Monoclinic Li2HgSnSeTe3 from first principles

This crystal was derived from Ag2HgSnSeTe3 (Cm) by replacing Ag by Li.

We optimised the atoms and lattice with plane-wave PBEsol in our DFT code, keeping the symmetry. We then ran the hybrid HSE06 (VASP) on the result. For comparison we relaxed it with the machine-learned potential SevenNet-0 and r2SCAN (our DFT code).

Computing times, on virtual CPUs of a shared AMD EPYC server
Method | k-points | One run
PBEsol (our DFT code) | 6×6×6 | 3 min on 1 CPU
r2SCAN (our DFT code) | 6×6×6 | 1.8 min on 1 CPU
HSE06 (VASP) | 4×4×3 | not given
HSEsol (our DFT code) | 6×6×6 | 97 s on 8 CPUs
SevenNet-0 | n/a | under 1 s on 1 CPU
One run is the wall time to compute the 8-atom cell from scratch, at fixed geometry with those k-points, plus any analysis of its bands, orbitals and charges, which differs between methods.

Spin-orbit coupling is left out of the properties listed below, though the crystal holds Hg and Te.

Monoclinic, Cm (No. 8), with a = 8.734 Å, b = 8.926 Å, c = 7.535 Å, β = 124.7°
Se 2a (0.881, 0, 0.762)
Li 4b (0.002, 0.228, 0.992)
Sn 2a (0.997, 0, 0.517)
Te 2a (0.384, 0, 0.797), 4b (0.378, 0.254, 0.248)
Hg 2a (0.501, 0, 0.517)

Li has 1 Se at 2.48 and 3 Te at 2.70 to 2.72 Å; Sn has 1 Se at 2.56 and 3 Te at 2.76 to 2.78 Å; Hg has 1 Se at 2.73 and 3 Te at 2.82 Å.

Property | PBEsol | HSE06 | SevenNet-0 | r2SCAN
Band gap (eV) | 0.45 | 1.25 | n/a | 0.84
Formation energy (eV/atom) | −0.501 | n/a | −0.552 | −0.633
Volume per atom (Å³) | 30.17 | n/a | 31.88 | 31.18
Bulk modulus (GPa) | n/a | n/a | 23 | 29
Harmonic-mean hole mass (m_e) | n/a | n/a | n/a | 0.35
Shear modulus (GPa) | n/a | n/a | 8 | 12
Debye temperature from elasticity (K) | n/a | n/a | 130 | 159
Highest TO phonon at Γ (cm⁻¹) | 371 | n/a | 313 | 350

In PBEsol the valence edge is mainly Te p.

At 0 K, PBEsol finds no imaginary vibration at the zone centre.